Trigonal Hg3Zn4Se7 from first principles

Hg3Zn4Se7 was modelled from Cd3Zn4Se7 (R3; itself made from ZnSe by substitution) by replacing Cd by Hg.

Our DFT code relaxed the cell in HSE06, with our DFT code's soft PAW datasets, plane waves to 420 eV, Gaussian smearing of 0.02 eV, and energies, forces and stresses corrected to twice the k-points along each axis by r2SCAN's change. A copy was also relaxed with r2SCAN (our DFT code) and the machine-learned potential PET-OMat-S.

Computing times, on virtual CPUs of a shared Intel Xeon server
Method | k-points | One run
HSE06 (our DFT code) | 2×2×2 | 94 s on 1 CPU
r2SCAN (our DFT code) | 4×4×4 | 3 min on 1 CPU
r2SCAN+rVV10 (our DFT code) | 4×4×4 | 1.8 min on 1 CPU
DD-PBE0 (VASP) | 2×2×2 | not given
PET-OMat-S | n/a | under 1 s on 1 CPU
One run is the wall time to compute the 14-atom cell from scratch, at fixed geometry with those k-points, plus any analysis of its bands, orbitals and charges, which differs between methods. One run of DD-PBE0 (VASP) leaves out the run for its permittivity. Semilocal runs correct the energies, forces and stresses of HSE06 (our DFT code) for a coarse k-mesh, and a single run's time leaves them out.

Spin-orbit coupling is left out of the properties listed below, though the crystal holds Hg. The HSE06 k-mesh is coarse, which can put its gap about 0.05 eV off. A review of the runs doubts the band gap from LDA (GPAW), as the result may owe much to the strain of another method's geometry.

data_Hg3Zn4Se7
_symmetry_space_group_name_H-M 'R3'
_symmetry_Int_Tables_number 146
_cell_length_a 11.029
_cell_length_b 11.029
_cell_length_c 10.223
_cell_angle_alpha 90
_cell_angle_beta 90
_cell_angle_gamma 120
loop_
_atom_site_label
_atom_site_fract_x
_atom_site_fract_y
_atom_site_fract_z
Zn1 0.1441 0.431 0.2816
Zn2 0 0 0.2968
Se1 0.4399 0.2882 0.0259
Se2 0.1354 0.4386 0.039
Se3 0 0 0.056
Hg1 0.4237 0.2797 0.2858

Property | Method and value
Band gap (eV) | HSE06 gives 1.13, r2SCAN gives 0.62
Formation energy (eV/atom) | HSE06 gives −0.626, r2SCAN gives −0.582, PET-OMat-S gives −0.477
Volume per atom (Å³) | HSE06 gives 25.64, r2SCAN gives 25.37, PET-OMat-S gives 26.45
Bulk modulus (GPa) | PET-OMat-S gives 49
Harmonic-mean electron mass (m_e) | r2SCAN gives 0.059

In HSE06 the gap is direct. LDA in the program GPAW disagrees on the band gap, giving 0.00 eV. Local-orbital PBEsol in the program CP2K disagrees on the band gap, giving 0.04 eV.

At 0 K, HSE06 finds no imaginary vibration at the zone centre.